Relaxed structures: Rb3TiF7

A uniaxial stress strained Rb3TiF7 along [100]. Positive strain is tensile. The atoms and the rest of the lattice relaxed, so that the only stress is the imposed one.

Rb3TiF7 (P4/mbm), -0.5% uniaxial strain along [100], relaxed in PBE (VASP):
{"group": "Pbam", "cell": {"a": 8.258, "b": 8.319, "c": 6.047}, "sites": [["F", "2b", 0, 0, 0.5], ["F", "4g", 0.1617, 0.6609, 0], ["F", "8i", 0.1126, 0.3886, 0.225], ["Rb", "2a", 0, 0, 0], ["Rb", "4h", 0.1934, 0.6928, 0.5], ["Ti", "2c", 0, 0.5, 0]]}

Rb3TiF7 (P4/mbm), -1% uniaxial strain along [100], relaxed in PBE (VASP):
{"group": "Pbam", "cell": {"a": 8.216, "b": 8.339, "c": 6.053}, "sites": [["F", "2b", 0, 0, 0.5], ["F", "4g", 0.1622, 0.6608, 0], ["F", "8i", 0.1134, 0.3891, 0.2248], ["Rb", "2a", 0, 0, 0], ["Rb", "4h", 0.1935, 0.6924, 0.5], ["Ti", "2c", 0, 0.5, 0]]}

Rb3TiF7 (P4/mbm), -1.5% uniaxial strain along [100], relaxed in PBE (VASP):
{"group": "Pbam", "cell": {"a": 8.175, "b": 8.36, "c": 6.06}, "sites": [["F", "2b", 0, 0, 0.5], ["F", "4g", 0.1621, 0.6612, 0], ["F", "8i", 0.1146, 0.3901, 0.2246], ["Rb", "2a", 0, 0, 0], ["Rb", "4h", 0.1935, 0.6922, 0.5], ["Ti", "2c", 0, 0.5, 0]]}

Rb3TiF7 (P4/mbm), -1.5% uniaxial strain along [100], other dimensions held, relaxed in PBE (VASP):
{"group": "Pbam", "cell": {"a": 8.175, "b": 8.299, "c": 6.041}, "sites": [["F", "2b", 0, 0, 0.5], ["F", "4g", 0.1624, 0.662, 0], ["F", "8i", 0.1143, 0.3891, 0.2253], ["Rb", "2a", 0, 0, 0], ["Rb", "4h", 0.1928, 0.6919, 0.5], ["Ti", "2c", 0, 0.5, 0]]}
